Relaxed structures: Rb2PbBr4

In Rb2PbBr4, every Rb atom was replaced by Na, K, Cs or Tl. Each began in the structure of Rb2PbBr4, and the atoms and the lattice relaxed within its symmetry.

Rb2PbBr4 (C2/m), relaxed in HSE06 (VASP):
{"group": "C2/m", "cell": {"a": 14.884, "b": 4.504, "c": 9.398, "beta": 118.94}, "sites": [["Br", "4i", 0.0517, 0, 0.3503], ["Br", "4i", 0.1572, 0.5, 0.0695], ["Pb", "2a", 0, 0, 0], ["Rb", "4i", 0.1469, 0.5, 0.6816]]}

Na2PbBr4 (C2/m), unstable to distortion according to a learned potential, relaxed in PBEsol (GPAW):
{"group": "C2/m", "cell": {"a": 14.48, "b": 4.076, "c": 9.06, "beta": 125.84}, "sites": [["Br", "4i", 0.0484, 0, 0.3656], ["Br", "4i", 0.182, 0.5, 0.0989], ["Na", "4i", 0.1263, 0.5, 0.7089], ["Pb", "2a", 0, 0, 0]]}

Na2PbBr4 (C2/m), unstable to distortion according to a learned potential, relaxed in r2SCAN (VASP):
{"group": "C2/m", "cell": {"a": 14.523, "b": 4.13, "c": 9.229, "beta": 126.26}, "sites": [["Br", "4i", 0.0464, 0, 0.3609], ["Br", "4i", 0.1851, 0.5, 0.105], ["Na", "4i", 0.1247, 0.5, 0.7194], ["Pb", "2a", 0, 0, 0]]}

K2PbBr4 (C2/m), relaxed in PBEsol (GPAW):
{"group": "C2/m", "cell": {"a": 14.495, "b": 4.307, "c": 9.126, "beta": 120.64}, "sites": [["Br", "4i", 0.0527, 0, 0.3591], ["Br", "4i", 0.1657, 0.5, 0.0749], ["K", "4i", 0.1411, 0.5, 0.6853], ["Pb", "2a", 0, 0, 0]]}

K2PbBr4 (C2/m), relaxed in r2SCAN (VASP):
{"group": "C2/m", "cell": {"a": 14.643, "b": 4.362, "c": 9.229, "beta": 120.94}, "sites": [["Br", "4i", 0.0545, 0, 0.3596], ["Br", "4i", 0.1659, 0.5, 0.0762], ["K", "4i", 0.141, 0.5, 0.6852], ["Pb", "2a", 0, 0, 0]]}

Cs2PbBr4 (C2/m), relaxed in HSE06 (VASP):
{"group": "C2/m", "cell": {"a": 14.426, "b": 4.649, "c": 9.6, "beta": 115.43}, "sites": [["Br", "4i", 0.0584, 0, 0.3419], ["Br", "4i", 0.152, 0.5, 0.0544], ["Cs", "4i", 0.1569, 0.5, 0.6733], ["Pb", "2a", 0, 0, 0]]}

Cs2PbBr4 (C2/m), relaxed in PBEsol (GPAW):
{"group": "C2/m", "cell": {"a": 13.722, "b": 4.572, "c": 9.447, "beta": 114.38}, "sites": [["Br", "4i", 0.0609, 0, 0.3431], ["Br", "4i", 0.1567, 0.5, 0.052], ["Cs", "4i", 0.1581, 0.5, 0.6706], ["Pb", "2a", 0, 0, 0]]}

Tl2PbBr4 (C2/m), relaxed in PBEsol (GPAW):
{"group": "C2/m", "cell": {"a": 14.317, "b": 4.292, "c": 9.203, "beta": 120.66}, "sites": [["Br", "4i", 0.0525, 0, 0.3564], ["Br", "4i", 0.1671, 0.5, 0.0747], ["Pb", "2a", 0, 0, 0], ["Tl", "4i", 0.1336, 0.5, 0.686]]}

Tl2PbBr4 (C2/m), relaxed in r2SCAN (VASP):
{"group": "C2/m", "cell": {"a": 14.363, "b": 4.383, "c": 9.34, "beta": 119.93}, "sites": [["Br", "4i", 0.0534, 0, 0.3539], ["Br", "4i", 0.1657, 0.5, 0.072], ["Pb", "2a", 0, 0, 0], ["Tl", "4i", 0.1365, 0.5, 0.6832]]}

Cs2PbBr4 (C2/m), held on the lattice of Rb2PbBr4, relaxed in HSE06 (VASP):
{"group": "C2/m", "cell": {"a": 14.886, "b": 4.504, "c": 9.397, "beta": 118.96}, "sites": [["Br", "4i", 0.058, 0, 0.3488], ["Br", "4i", 0.1525, 0.5, 0.0604], ["Cs", "4i", 0.152, 0.5, 0.6777], ["Pb", "2a", 0, 0, 0]]}

Cs2PbBr4 (C2/m), held on the lattice of Rb2PbBr4, relaxed in PBEsol (GPAW) (doubtful: it relaxed to a cell whose proportions differ from the given one's by over 8%):
{"group": "C2/m", "cell": {"a": 13.663, "b": 4.48, "c": 9.214, "beta": 116.19}, "sites": [["Br", "4i", 0.065, 0, 0.3496], ["Br", "4i", 0.1586, 0.5, 0.0521], ["Cs", "4i", 0.1569, 0.5, 0.6698], ["Pb", "2a", 0, 0, 0]]}

Cs2PbBr4 (C2/m), held on the lattice of Rb2PbBr4, relaxed in r2SCAN (VASP) (doubtful: it relaxed to a cell whose proportions differ from the given one's by over 8%):
{"group": "C2/m", "cell": {"a": 13.838, "b": 4.542, "c": 9.334, "beta": 116.59}, "sites": [["Br", "4i", 0.0669, 0, 0.3491], ["Br", "4i", 0.1574, 0.5, 0.0522], ["Cs", "4i", 0.1563, 0.5, 0.67], ["Pb", "2a", 0, 0, 0]]}
